Relaxed structures: PdSnSe4

In PdSnSe4, one Se atom in 24 (next to 2 Pd and 1 Sn) was replaced by N, As or Te. All runs used one cell of 36 atoms, in which the atoms and the lattice relaxed.

PdSnSe4 (C2/m), relaxed in r2SCAN+D3(BJ) (our DFT code):
{"group": "C2/m", "cell": {"a": 11.601, "b": 3.781, "c": 6.476, "beta": 100.62}, "sites": [["Pd", "2a", 0, 0, 0], ["Se", "4i", 0.1218, 0.5, 0.8937], ["Se", "4i", 0.1318, 0, 0.3571], ["Sn", "2d", 0, 0.5, 0.5]]}

PdSnSe4 (C2/m), relaxed in HSE06+D3(BJ) (our DFT code):
{"group": "C2/m", "cell": {"a": 11.2, "b": 3.735, "c": 6.381, "beta": 101.08}, "sites": [["Pd", "2a", 0, 0, 0], ["Se", "4i", 0.1256, 0.5, 0.897], ["Se", "4i", 0.1362, 0, 0.359], ["Sn", "2d", 0, 0.5, 0.5]]}

N substituting for Se (next to 2 Pd and 1 Sn) in PdSnSe4 (C2/m), 1 in 24, spin-polarized, relaxed in r2SCAN+D3(BJ) (our DFT code):
36
Lattice="-5.5376 4.7899 6.3123 5.7292 4.6036 6.2799 -5.5371 7.0236 -6.3472" pbc="T T T"
Pd -5.528 7.051 -6.307
Se -5.504 8.177 -4.034
Sn -3.658 6.486 -3.041
N -3.648 6.721 -0.873
Pd -1.883 5.82 -0.089
Pd -5.438 5.878 -0.079
Pd -7.327 11.779 -0.005
Se 0.038 4.348 0.63
Se -1.723 10.14 0.613
Se -5.45 10.201 0.624
Se -3.684 4.254 0.7
Se -9.219 10.285 0.734
Se -1.816 7.004 2.15
Se 2 6.964 2.203
Se -5.452 7.064 2.161
Se -3.538 12.834 2.207
Se -7.301 12.905 2.268
Sn 0.077 5.312 3.125
Sn -1.689 11.092 3.101
Sn -5.439 11.154 3.111
Sn -3.659 5.344 3.158
Se 1.949 3.585 4.023
Se 0.151 9.329 3.975
Se -3.589 9.439 4.035
Se -7.331 9.453 3.996
Se -1.809 3.633 4.086
Se 3.896 6.211 5.608
Se 0.099 6.273 5.619
Se -5.487 12.146 5.581
Se -1.594 12.082 5.57
Se -3.636 6.325 5.66
Pd 1.974 4.707 6.284
Pd -3.563 10.612 6.273
Se -1.673 9.074 6.932
Sn -1.666 10.039 9.426
Se 0.169 8.298 10.377

N substituting for Se (next to 2 Pd and 1 Sn) in PdSnSe4 (C2/m), 1 in 24, spin-polarized, relaxed in rVV10 (our DFT code):
36
Lattice="-5.6844 4.744 6.4471 5.8751 4.5529 6.4138 -5.6843 7.0003 -6.5166" pbc="T T T"
Pd -5.673 7.023 -6.471
Se -5.649 8.19 -4.161
Sn -3.756 6.475 -3.089
N -3.746 6.73 -0.888
Pd -1.949 5.795 -0.119
Pd -5.567 5.854 -0.109
Pd -7.526 11.704 -0.035
Se 0.033 4.29 0.616
Se -1.768 10.028 0.594
Se -5.605 10.092 0.605
Se -3.783 4.195 0.694
Se -9.465 10.192 0.735
Se -1.872 7.004 2.172
Se 2.049 6.959 2.232
Se -5.592 7.065 2.183
Se -3.636 12.794 2.203
Se -7.498 12.871 2.275
Sn -1.738 11.016 3.139
Sn -3.757 5.306 3.22
Sn 0.076 5.257 3.176
Sn -5.587 11.079 3.15
Se 0.141 9.211 4.045
Se 1.997 3.49 4.109
Se -7.52 9.337 4.067
Se -3.688 9.332 4.111
Se -1.863 3.546 4.18
Se 0.101 6.238 5.736
Se 3.992 6.174 5.725
Se -1.639 12.034 5.671
Se -5.638 12.1 5.682
Se -3.733 6.303 5.785
Pd 2.022 4.64 6.412
Pd -3.662 10.538 6.389
Se -1.719 8.969 7.052
Sn -1.715 9.937 9.612
Se 0.172 8.162 10.605

N substituting for Se (next to 2 Pd and 1 Sn) in PdSnSe4 (C2/m), 1 in 24, spin-polarized, relaxed in SCAN+rVV10 (VASP):
36
Lattice="-5.5364 4.8195 6.3223 5.729 4.6332 6.2899 -5.5359 7.0531 -6.3467" pbc="T T T"
Se -5.507 8.207 -4.039
Sn -3.657 6.516 -3.042
N -3.647 6.739 -0.862
Pd -1.882 5.844 -0.084
Pd -5.436 5.903 -0.073
Pd 0.01 0.03 0.041
Se 0.037 4.387 0.629
Se -1.721 10.208 0.614
Se -5.449 10.269 0.624
Se -3.683 4.29 0.707
Se -9.217 10.353 0.735
Se -1.813 7.041 2.142
Se 2 6.998 2.197
Se -5.453 7.102 2.152
Se -3.537 12.889 2.212
Se -7.295 12.964 2.273
Sn 0.08 5.343 3.134
Sn -1.688 11.141 3.114
Sn -5.437 11.203 3.125
Sn -3.658 5.391 3.168
Se 1.949 3.614 4.039
Se 0.156 9.382 3.997
Se -7.333 9.506 4.018
Se -1.811 3.667 4.105
Se -3.588 9.49 4.062
Se 3.895 6.235 5.626
Se 0.1 6.298 5.637
Se -1.592 12.129 5.588
Se -5.486 12.194 5.6
Se -3.635 6.351 5.684
Pd 1.975 4.737 6.294
Pd -3.562 10.668 6.288
Pd -1.79 4.788 6.352
Se -1.67 9.143 6.94
Sn -1.667 10.1 9.445
Se 0.174 8.363 10.406

N substituting for Se (next to 2 Pd and 1 Sn) in PdSnSe4 (C2/m), 1 in 24, spin-polarized, relaxed in HSE06+D3(BJ) (our DFT code):
36
Lattice="-5.4719 4.6005 6.1968 5.6566 4.4165 6.1648 -5.4712 6.8162 -6.2842" pbc="T T T"
Pd -5.465 6.838 -6.246
Se -5.446 7.974 -4.015
Sn -3.615 6.315 -3.03
N -3.605 6.538 -0.886
Pd -1.859 5.637 -0.11
Pd -5.376 5.695 -0.1
Pd -7.239 11.377 -0.06
Se -1.71 9.749 0.541
Se 0.023 4.166 0.576
Se -5.384 9.81 0.552
Se -3.641 4.079 0.655
Se -9.111 9.898 0.667
Se -1.788 6.802 2.104
Se -5.395 6.861 2.115
Se -3.499 12.434 2.122
Se 1.973 6.75 2.152
Se -7.207 12.513 2.171
Sn -1.675 10.699 3.003
Sn -5.374 10.76 3.014
Sn 0.073 5.104 3.055
Sn -3.617 5.15 3.089
Se 1.923 3.384 3.943
Se 0.151 8.963 3.867
Se -7.252 9.085 3.889
Se -3.55 9.052 3.926
Se -1.794 3.437 4.003
Se 3.846 6.004 5.507
Se 0.096 6.066 5.518
Se -5.416 11.749 5.463
Se -1.586 11.685 5.452
Se -3.593 6.117 5.567
Pd -3.524 10.221 6.132
Pd 1.948 4.513 6.167
Se -1.645 8.704 6.762
Sn -1.649 9.642 9.241
Se 0.167 7.915 10.179

As substituting for Se (next to 2 Pd and 1 Sn) in PdSnSe4 (C2/m), 1 in 24, relaxed in r2SCAN+D3(BJ) (our DFT code):
36
Lattice="-5.608 4.6784 6.325 5.7959 4.4898 6.2922 -5.6067 6.9736 -6.4425" pbc="T T T"
Se -5.63 8.109 -4.209
Sn -3.705 6.473 -3.216
As -3.684 7.295 -0.675
Pd -5.623 5.841 -0.059
Pd -1.79 5.778 -0.07
Pd -3.612 11.518 -0.143
Se -5.521 10.018 0.543
Se -1.75 9.955 0.532
Se 0.128 4.154 0.631
Se -3.729 4.339 0.59
Se -9.336 10.136 0.615
Se -3.587 12.627 2.122
Se -7.339 12.723 2.105
Se 2.02 6.789 2.19
Se -5.606 6.94 2.216
Se -1.758 6.876 2.205
Sn -1.713 10.915 3.05
Sn 0.099 5.118 3.099
Sn -3.707 5.247 3.117
Sn -5.512 10.978 3.061
Se -1.851 3.501 4.038
Se 0.168 9.232 3.973
Se -3.638 9.263 3.979
Se -7.442 9.358 3.995
Se 1.969 3.403 4.06
Se -1.698 11.875 5.549
Se 3.911 6.033 5.584
Se 0.124 6.096 5.595
Se -3.684 6.165 5.635
Se -5.481 11.938 5.56
Pd -3.613 10.37 6.249
Pd -1.798 4.615 6.302
Se -1.794 8.771 6.945
Sn -1.719 9.733 9.413
Se 0.182 8.053 10.341
Pd 0.179 9.168 12.605

As substituting for Se (next to 2 Pd and 1 Sn) in PdSnSe4 (C2/m), 1 in 24, relaxed in rVV10 (our DFT code):
36
Lattice="-5.7472 4.6675 6.4581 5.9354 4.4743 6.4245 -5.746 7.0103 -6.6173" pbc="T T T"
Se -5.772 8.176 -4.342
Sn -3.797 6.496 -3.312
As -3.776 7.346 -0.706
Pd -1.84 5.785 -0.093
Pd -5.758 5.85 -0.082
Se -1.802 9.945 0.501
Se -5.656 10.009 0.512
Se 0.127 4.135 0.624
Se -3.822 4.311 0.581
Se -9.569 10.127 0.591
Se -3.679 12.682 2.128
Se -7.522 12.777 2.104
Se 2.067 6.837 2.212
Se -1.808 6.919 2.225
Se -5.74 6.984 2.236
Sn -1.758 10.923 3.085
Sn -5.652 10.988 3.096
Sn 0.1 5.123 3.157
Sn -3.799 5.243 3.174
Se -3.731 9.231 4.048
Se 0.165 9.19 4.04
Se 2.015 3.364 4.148
Se -1.895 3.457 4.125
Se -7.627 9.319 4.063
Se -1.739 11.903 5.649
Se 0.122 6.121 5.717
Se 4.007 6.056 5.706
Se -5.624 11.967 5.661
Se -3.776 6.185 5.753
Pd 2.041 4.537 6.433
Pd -1.843 4.601 6.433
Pd -3.706 10.37 6.362
Se -1.84 8.74 7.072
Sn -1.765 9.726 9.604
Se 0.179 7.995 10.56
Pd 0.178 9.14 12.868

As substituting for Se (next to 2 Pd and 1 Sn) in PdSnSe4 (C2/m), 1 in 24, relaxed in SCAN+rVV10 (VASP):
36
Lattice="-5.6094 4.7049 6.3388 5.7982 4.5163 6.306 -5.6083 6.9902 -6.4397" pbc="T T T"
Se -5.64 8.141 -4.218
Sn -3.705 6.524 -3.205
As -3.685 7.293 -0.645
Pd -1.795 5.792 -0.065
Pd -3.613 11.563 -0.127
Se -1.748 10.011 0.544
Se 0.134 4.177 0.63
Se -3.73 4.36 0.59
Se -5.524 10.073 0.555
Se -9.339 10.199 0.639
Se -3.588 12.674 2.132
Se -7.333 12.781 2.11
Se 2.021 6.814 2.188
Se -1.762 6.897 2.202
Se -5.604 6.961 2.213
Sn 0.098 5.137 3.102
Sn -3.708 5.264 3.129
Sn -5.515 11.023 3.083
Sn -1.711 10.96 3.072
Se -3.638 9.308 4.01
Se 0.174 9.279 3.999
Se -7.449 9.405 4.021
Se 1.97 3.428 4.083
Se -1.851 3.522 4.065
Se 0.125 6.113 5.609
Se 3.912 6.051 5.598
Se -1.694 11.912 5.58
Se -5.486 11.974 5.591
Se -3.685 6.181 5.655
Pd 5.789 4.519 6.295
Pd -1.797 4.645 6.317
Pd -3.613 10.418 6.271
Pd 0.178 10.372 6.252
Se -1.799 8.821 6.958
Sn -1.717 9.779 9.43
Se 0.183 8.1 10.382

As substituting for Se (next to 2 Pd and 1 Sn) in PdSnSe4 (C2/m), 1 in 24, relaxed in HSE06+D3(BJ) (our DFT code):
36
Lattice="-5.5407 4.4992 6.2004 5.722 4.313 6.168 -5.5393 6.773 -6.3645" pbc="T T T"
Se -5.564 7.902 -4.166
Sn -3.661 6.274 -3.187
As -3.64 7.112 -0.67
Pd -1.762 5.585 -0.09
Se -3.685 4.161 0.543
Se -5.447 9.645 0.469
Se -1.743 9.583 0.458
Se -9.225 9.761 0.544
Se 0.129 3.976 0.585
Se -3.547 12.247 2.043
Se -7.252 12.337 2.024
Se 1.993 6.605 2.131
Se -1.738 6.687 2.145
Se -5.538 6.75 2.156
Sn 0.096 4.94 3.028
Sn -3.663 5.06 3.042
Sn -1.696 10.539 2.952
Sn -5.448 10.601 2.963
Se -1.829 3.324 3.946
Se -3.597 8.896 3.869
Se 0.163 8.865 3.86
Se -7.356 8.99 3.882
Se 1.942 3.229 3.972
Se -1.679 11.5 5.423
Se -5.419 11.562 5.434
Se 0.117 5.912 5.496
Se 3.864 5.851 5.485
Se -3.641 5.971 5.537
Pd -3.572 10.008 6.1
Pd 0.158 9.961 6.089
Pd -1.777 4.431 6.176
Pd 1.968 4.373 6.175
Se -1.781 8.415 6.774
Sn -1.702 9.377 9.217
Se 0.174 7.699 10.124
Pd 0.171 8.807 12.355

Te substituting for Se (next to 2 Pd and 1 Sn) in PdSnSe4 (C2/m), 1 in 24, relaxed in r2SCAN+D3(BJ) (our DFT code):
36
Lattice="-5.5956 4.7606 6.3426 5.7863 4.5724 6.3099 -5.5941 7.071 -6.441" pbc="T T T"
Se -5.576 8.182 -4.195
Sn -3.698 6.441 -3.314
Te -3.672 7.581 -0.685
Pd -3.602 11.706 -0.115
Pd -1.763 5.851 -0.039
Se -9.316 10.259 0.548
Se 0.109 4.241 0.643
Se -3.721 4.388 0.621
Se -5.529 10.214 0.579
Se -1.721 10.151 0.568
Se -3.577 12.824 2.149
Se -7.364 12.879 2.136
Se 2.018 6.883 2.204
Se -5.592 7.025 2.246
Se -1.754 6.962 2.235
Sn 0.097 5.221 3.124
Sn -3.698 5.304 3.137
Sn -1.705 11.109 3.081
Sn -5.499 11.171 3.092
Se -1.828 3.573 4.046
Se -3.627 9.44 3.997
Se 0.165 9.388 4.004
Se -7.42 9.514 4.026
Se 1.967 3.508 4.068
Se 3.907 6.13 5.615
Se 0.124 6.193 5.626
Se -3.675 6.261 5.63
Se -5.453 12.115 5.597
Se -1.705 12.053 5.587
Pd -1.799 4.697 6.312
Pd -3.603 10.536 6.276
Pd 0.154 10.488 6.282
Se -1.767 8.94 6.975
Sn -1.708 9.919 9.455
Se 0.167 8.208 10.367
Pd 0.188 9.332 12.632

Te substituting for Se (next to 2 Pd and 1 Sn) in PdSnSe4 (C2/m), 1 in 24, relaxed in rVV10 (our DFT code):
36
Lattice="-5.7461 4.7094 6.4697 5.9358 4.5163 6.4361 -5.7447 7.0749 -6.63" pbc="T T T"
Se -5.726 8.213 -4.334
Sn -3.799 6.419 -3.428
Te -3.772 7.574 -0.734
Pd -1.813 5.816 -0.071
Se -5.678 10.142 0.528
Se -1.775 10.077 0.517
Se -9.568 10.181 0.495
Se 0.109 4.183 0.629
Se -3.822 4.323 0.604
Se -3.677 12.807 2.138
Se -7.565 12.858 2.124
Se 2.068 6.887 2.215
Se -1.805 6.963 2.245
Se -5.741 7.029 2.257
Sn -1.756 11.044 3.098
Sn -5.65 11.108 3.11
Sn 0.095 5.19 3.174
Sn -3.799 5.263 3.185
Se -3.729 9.33 4.044
Se 2.016 3.437 4.149
Se -1.877 3.494 4.128
Se 0.16 9.271 4.05
Se -7.618 9.399 4.072
Se 4.011 6.116 5.73
Se -3.775 6.243 5.742
Se 0.121 6.18 5.741
Se -1.754 11.998 5.671
Se -5.606 12.062 5.682
Pd -1.85 4.648 6.438
Pd 0.151 10.398 6.376
Pd -3.704 10.454 6.371
Pd 2.042 4.594 6.454
Se -1.819 8.829 7.087
Sn -1.757 9.835 9.632
Se 0.163 8.075 10.575
Pd 0.187 9.229 12.886

Te substituting for Se (next to 2 Pd and 1 Sn) in PdSnSe4 (C2/m), 1 in 24, relaxed in SCAN+rVV10 (VASP):
36
Lattice="-5.5941 4.79 6.3617 5.7859 4.6018 6.329 -5.593 7.0844 -6.438" pbc="T T T"
Se -5.571 8.208 -4.202
Sn -3.697 6.457 -3.309
Te -3.671 7.58 -0.662
Pd -3.6 11.748 -0.094
Pd -1.765 5.873 -0.03
Se 0.113 4.264 0.648
Se -3.72 4.415 0.625
Se -1.719 10.205 0.591
Se -9.314 10.314 0.568
Se -5.528 10.268 0.602
Se -7.366 12.935 2.149
Se 2.018 6.898 2.213
Se -5.593 7.046 2.249
Se -1.751 6.983 2.238
Se -3.575 12.885 2.156
Sn 0.097 5.229 3.136
Sn -5.497 11.238 3.119
Sn -1.703 11.175 3.108
Sn -3.697 5.329 3.151
Se 0.161 9.44 4.04
Se -3.626 9.499 4.032
Se 1.967 3.52 4.102
Se -1.832 3.593 4.078
Se -7.412 9.565 4.062
Se 3.906 6.148 5.631
Se 0.125 6.211 5.642
Se -3.674 6.285 5.649
Se -1.703 12.099 5.626
Se -5.453 12.161 5.637
Pd -1.798 4.73 6.331
Pd 0.157 10.539 6.31
Pd -3.601 10.587 6.308
Se -1.769 8.993 6.999
Sn -1.707 9.956 9.487
Se 0.172 8.257 10.418
Pd 0.189 9.395 12.671

Te substituting for Se (next to 2 Pd and 1 Sn) in PdSnSe4 (C2/m), 1 in 24, relaxed in HSE06+D3(BJ) (our DFT code):
36
Lattice="-5.532 4.5672 6.2195 5.7157 4.3812 6.1872 -5.5304 6.8558 -6.3698" pbc="T T T"
Se -5.511 7.964 -4.151
Sn -3.657 6.221 -3.291
Te -3.631 7.345 -0.688
Pd -1.74 5.636 -0.065
Se -5.471 9.823 0.505
Se -1.703 9.761 0.494
Se -9.211 9.864 0.471
Se 0.113 4.045 0.6
Se -3.679 4.189 0.573
Se 1.992 6.683 2.143
Se -3.539 12.417 2.067
Se -7.284 12.469 2.058
Se -5.526 6.819 2.18
Se -1.738 6.757 2.169
Sn -1.689 10.709 2.983
Sn -5.439 10.771 2.994
Sn 0.094 5.03 3.05
Sn -3.657 5.105 3.06
Se -3.59 9.047 3.879
Se 0.156 8.989 3.884
Se -7.335 9.112 3.906
Se 1.942 3.324 3.978
Se -1.808 3.386 3.957
Se 3.861 5.933 5.516
Se 0.119 5.995 5.527
Se -3.634 6.061 5.524
Se -1.685 11.646 5.459
Se -5.398 11.707 5.47
Pd -3.565 10.141 6.127
Pd 0.142 10.081 6.133
Pd 1.967 4.449 6.204
Pd -1.782 4.509 6.189
Pd -5.533 4.571 6.2
Se -1.758 8.552 6.809
Sn -1.693 9.535 9.259
Se 0.159 7.829 10.155
